Pd3TeO6 (R3)

Pd3TeO6 was modelled from Ni3TeO6 (R3) by replacing Ni by Co, then replacing Co by Pd.

Structure relaxed by PBEsol in our DFT code. Relaxed separately: the machine-learned potential CHGNet 0.3.0 and r2SCAN (our DFT code).

Computing times, on virtual CPUs of a shared Intel Xeon (Granite Rapids) server
Method | k-points | One run
PBEsol (our DFT code) | 8×8×8 | 44 s on 1 CPU
r2SCAN (our DFT code) | 8×8×8 | 2.6 min on 2 CPUs
HSE06 (our DFT code) | 4×4×4 | 2.6 min on 2 CPUs
CHGNet 0.3.0 | n/a | under 1 s on 1 CPU
One run is the wall time to compute the 10-atom cell from scratch, at fixed geometry with those k-points, plus any analysis of its bands, orbitals and charges, which differs between methods.

A machine-learned potential finds that this structure, once disturbed, distorts and gains at least 56 meV per atom. Spin-orbit coupling is left out of the properties listed below, though the crystal holds Te. The density of states is a broadened average over interpolated bands, and can be 20% or more from the value at the Fermi level itself.

Band gap (eV): PBEsol gives 0.00, r2SCAN gives 0.14
Formation energy (eV/atom): PBEsol gives −0.429, r2SCAN gives −0.438
Volume per atom (Å³): PBEsol gives 12.19, CHGNet 0.3.0 gives 12.56, r2SCAN gives 12.65
Density of states at E_F (states/eV per atom): PBEsol gives 0.41

It has no band gap in PBEsol, and the states at the Fermi level are mainly Pd d and O p. In VASP, PBEsol gives a formation energy of −0.482 eV/atom.

At 0 K, PBEsol finds it unstable against strain.

The crystal is trigonal (R3). Its primitive cell in JSON:
{"lattice_angstrom": [[2.6423, 1.5255, 5.0409], [-2.6423, 1.5255, 5.0409], [0.0, -3.0511, 5.0409]], "species": ["O", "O", "O", "O", "O", "O", "Pd", "Pd", "Pd", "Te"], "fractional": [[0.8029, 0.4318, 0.1129], [0.4318, 0.1129, 0.8029], [0.1129, 0.8029, 0.4318], [0.6015, 0.925, 0.2906], [0.2906, 0.6015, 0.925], [0.925, 0.2906, 0.6015], [0.0123, 0.0123, 0.0123], [0.2087, 0.2087, 0.2087], [0.5242, 0.5242, 0.5242], [0.7217, 0.7217, 0.7217]]}